Relaxed structures: Si4Ge3C

Biaxial strain was applied to Si4Ge3C in the (111) plane. Positive strain is tensile. The atoms and the rest of the lattice relaxed, so that the only stress is the imposed one.

Si4Ge3C (P-43m), +1% biaxial strain in the (111) plane, relaxed in PBEsol (VASP):
{"group": "R3m", "cell": {"a": 7.476, "c": 9.026}, "sites": [["C", "3a", 0, 0, 0.0003], ["Ge", "9b", 0.1669, 0.3339, 0.3324], ["Si", "3a", 0, 0, 0.2231], ["Si", "9b", 0.1857, 0.3714, 0.5932]]}

Si4Ge3C (P-43m), +2% biaxial strain in the (111) plane, relaxed in PBEsol (VASP):
{"group": "R3m", "cell": {"a": 7.55, "c": 8.987}, "sites": [["C", "3a", 0, 0, 0.0005], ["Ge", "9b", 0.1671, 0.3343, 0.3315], ["Si", "3a", 0, 0, 0.2243], ["Si", "9b", 0.1858, 0.3716, 0.5936]]}

Si4Ge3C (P-43m), +3% biaxial strain in the (111) plane, relaxed in PBEsol (VASP):
{"group": "R3m", "cell": {"a": 7.624, "c": 8.948}, "sites": [["C", "3a", 0, 0, 0.0007], ["Ge", "9b", 0.1673, 0.3346, 0.3306], ["Si", "3a", 0, 0, 0.2254], ["Si", "9b", 0.1859, 0.3719, 0.594]]}

Si4Ge3C (P-43m), +3% biaxial strain in the (111) plane, other dimensions held, relaxed in PBEsol (VASP):
{"group": "R3m", "cell": {"a": 7.624, "c": 9.066}, "sites": [["C", "3a", 0, 0, 0.0006], ["Ge", "9b", 0.1671, 0.3342, 0.3315], ["Si", "3a", 0, 0, 0.2244], ["Si", "9b", 0.1857, 0.3713, 0.5935]]}
